Relaxed structures: Ba2ZnIn

In Ba2ZnIn, every In atom was replaced by Al, Ga or Cd. Each began in the structure of Ba2ZnIn, and the atoms and the lattice relaxed within its symmetry.

Ba2ZnIn (P4/mmm), relaxed in PBEsol (our DFT code):
{"group": "P4/mmm", "cell": {"a": 5.842, "c": 4.039}, "sites": [["Ba", "2e", 0, 0.5, 0.5], ["In", "1c", 0.5, 0.5, 0], ["Zn", "1a", 0, 0, 0]]}

Ba2ZnIn (P4/mmm), relaxed in WC (Quantum ESPRESSO):
{"group": "P4/mmm", "cell": {"a": 5.829, "c": 4.052}, "sites": [["Ba", "2e", 0, 0.5, 0.5], ["In", "1c", 0.5, 0.5, 0], ["Zn", "1a", 0, 0, 0]]}

Ba2ZnIn (P4/mmm), relaxed in LAK (VASP):
{"group": "P4/mmm", "cell": {"a": 6.111, "c": 4.241}, "sites": [["Ba", "2e", 0, 0.5, 0.5], ["In", "1c", 0.5, 0.5, 0], ["Zn", "1a", 0, 0, 0]]}

Ba2ZnIn (P4/mmm), relaxed in mBEEF (VASP):
{"group": "P4/mmm", "cell": {"a": 6.02, "c": 4.116}, "sites": [["Ba", "2e", 0, 0.5, 0.5], ["In", "1c", 0.5, 0.5, 0], ["Zn", "1a", 0, 0, 0]]}

Ba2ZnIn (P4/mmm), relaxed in HSE06 (our DFT code):
{"group": "P4/mmm", "cell": {"a": 5.98, "c": 4.198}, "sites": [["Ba", "2e", 0, 0.5, 0.5], ["In", "1c", 0.5, 0.5, 0], ["Zn", "1a", 0, 0, 0]]}

Ba2ZnIn (P4/mmm), relaxed in vdW-DF2 (SIESTA):
{"group": "P4/mmm", "cell": {"a": 6.1, "c": 4.261}, "sites": [["Ba", "2e", 0, 0.5, 0.5], ["In", "1c", 0.5, 0.5, 0], ["Zn", "1a", 0, 0, 0]]}

Ba2ZnAl (P4/mmm), unstable to distortion according to a learned potential, relaxed in PBEsol (our DFT code):
{"group": "P4/mmm", "cell": {"a": 5.745, "c": 3.969}, "sites": [["Al", "1c", 0.5, 0.5, 0], ["Ba", "2e", 0, 0.5, 0.5], ["Zn", "1a", 0, 0, 0]]}

Ba2ZnAl (P4/mmm), unstable to distortion according to a learned potential, relaxed in LAK (VASP):
{"group": "P4/mmm", "cell": {"a": 6.006, "c": 4.108}, "sites": [["Al", "1c", 0.5, 0.5, 0], ["Ba", "2e", 0, 0.5, 0.5], ["Zn", "1a", 0, 0, 0]]}

Ba2ZnAl (P4/mmm), unstable to distortion according to a learned potential, relaxed in mBEEF (VASP):
{"group": "P4/mmm", "cell": {"a": 5.94, "c": 4.102}, "sites": [["Al", "1c", 0.5, 0.5, 0], ["Ba", "2e", 0, 0.5, 0.5], ["Zn", "1a", 0, 0, 0]]}

Ba2ZnAl (P4/mmm), unstable to distortion according to a learned potential, relaxed in HSE06 (our DFT code):
{"group": "P4/mmm", "cell": {"a": 5.878, "c": 4.122}, "sites": [["Al", "1c", 0.5, 0.5, 0], ["Ba", "2e", 0, 0.5, 0.5], ["Zn", "1a", 0, 0, 0]]}

Ba2ZnGa (P4/mmm), relaxed in PBEsol (our DFT code):
{"group": "P4/mmm", "cell": {"a": 5.676, "c": 3.945}, "sites": [["Ba", "2e", 0, 0.5, 0.5], ["Ga", "1c", 0.5, 0.5, 0], ["Zn", "1a", 0, 0, 0]]}

Ba2ZnGa (P4/mmm), relaxed in LAK (VASP):
{"group": "P4/mmm", "cell": {"a": 5.94, "c": 4.125}, "sites": [["Ba", "2e", 0, 0.5, 0.5], ["Ga", "1c", 0.5, 0.5, 0], ["Zn", "1a", 0, 0, 0]]}

Ba2ZnGa (P4/mmm), relaxed in mBEEF (VASP):
{"group": "P4/mmm", "cell": {"a": 5.799, "c": 4.031}, "sites": [["Ba", "2e", 0, 0.5, 0.5], ["Ga", "1c", 0.5, 0.5, 0], ["Zn", "1a", 0, 0, 0]]}

Ba2ZnGa (P4/mmm), relaxed in HSE06 (our DFT code):
{"group": "P4/mmm", "cell": {"a": 5.812, "c": 4.111}, "sites": [["Ba", "2e", 0, 0.5, 0.5], ["Ga", "1c", 0.5, 0.5, 0], ["Zn", "1a", 0, 0, 0]]}

Ba2ZnCd (P4/mmm), relaxed in PBEsol (our DFT code):
{"group": "P4/mmm", "cell": {"a": 5.768, "c": 4.078}, "sites": [["Ba", "2e", 0, 0.5, 0.5], ["Cd", "1c", 0.5, 0.5, 0], ["Zn", "1a", 0, 0, 0]]}

Ba2ZnCd (P4/mmm), relaxed in WC (Quantum ESPRESSO):
{"group": "P4/mmm", "cell": {"a": 5.754, "c": 4.073}, "sites": [["Ba", "2e", 0, 0.5, 0.5], ["Cd", "1c", 0.5, 0.5, 0], ["Zn", "1a", 0, 0, 0]]}

Ba2ZnCd (P4/mmm), relaxed in LAK (VASP):
{"group": "P4/mmm", "cell": {"a": 6.052, "c": 4.289}, "sites": [["Ba", "2e", 0, 0.5, 0.5], ["Cd", "1c", 0.5, 0.5, 0], ["Zn", "1a", 0, 0, 0]]}

Ba2ZnCd (P4/mmm), relaxed in mBEEF (VASP):
{"group": "P4/mmm", "cell": {"a": 5.977, "c": 4.159}, "sites": [["Ba", "2e", 0, 0.5, 0.5], ["Cd", "1c", 0.5, 0.5, 0], ["Zn", "1a", 0, 0, 0]]}

Ba2ZnCd (P4/mmm), relaxed in HSE06 (our DFT code):
{"group": "P4/mmm", "cell": {"a": 5.978, "c": 4.169}, "sites": [["Ba", "2e", 0, 0.5, 0.5], ["Cd", "1c", 0.5, 0.5, 0], ["Zn", "1a", 0, 0, 0]]}

Ba2ZnCd (P4/mmm), relaxed in vdW-DF2 (SIESTA):
{"group": "P4/mmm", "cell": {"a": 5.966, "c": 4.222}, "sites": [["Ba", "2e", 0, 0.5, 0.5], ["Cd", "1c", 0.5, 0.5, 0], ["Zn", "1a", 0, 0, 0]]}

Ba2ZnCd (P4/mmm), held on the lattice of Ba2ZnIn, relaxed in r2SCAN (our DFT code):
{"group": "P4/mmm", "cell": {"a": 5.97, "c": 4.135}, "sites": [["Ba", "2e", 0, 0.5, 0.5], ["Cd", "1c", 0.5, 0.5, 0], ["Zn", "1a", 0, 0, 0]]}

Ba2ZnCd (P4/mmm), held on the lattice of Ba2ZnIn, relaxed in PBEsol (our DFT code):
{"group": "P4/mmm", "cell": {"a": 5.842, "c": 4.039}, "sites": [["Ba", "2e", 0, 0.5, 0.5], ["Cd", "1c", 0.5, 0.5, 0], ["Zn", "1a", 0, 0, 0]]}

Ba2ZnCd (P4/mmm), held on the lattice of Ba2ZnIn, relaxed in LAK (VASP):
{"group": "P4/mmm", "cell": {"a": 6.11, "c": 4.242}, "sites": [["Ba", "2e", 0, 0.5, 0.5], ["Cd", "1c", 0.5, 0.5, 0], ["Zn", "1a", 0, 0, 0]]}

Ba2ZnCd (P4/mmm), held on the lattice of Ba2ZnIn, relaxed in mBEEF (VASP):
{"group": "P4/mmm", "cell": {"a": 6.019, "c": 4.118}, "sites": [["Ba", "2e", 0, 0.5, 0.5], ["Cd", "1c", 0.5, 0.5, 0], ["Zn", "1a", 0, 0, 0]]}

Ba2ZnCd (P4/mmm), held on the lattice of Ba2ZnIn, relaxed in HSE06 (our DFT code):
{"group": "P4/mmm", "cell": {"a": 5.98, "c": 4.199}, "sites": [["Ba", "2e", 0, 0.5, 0.5], ["Cd", "1c", 0.5, 0.5, 0], ["Zn", "1a", 0, 0, 0]]}
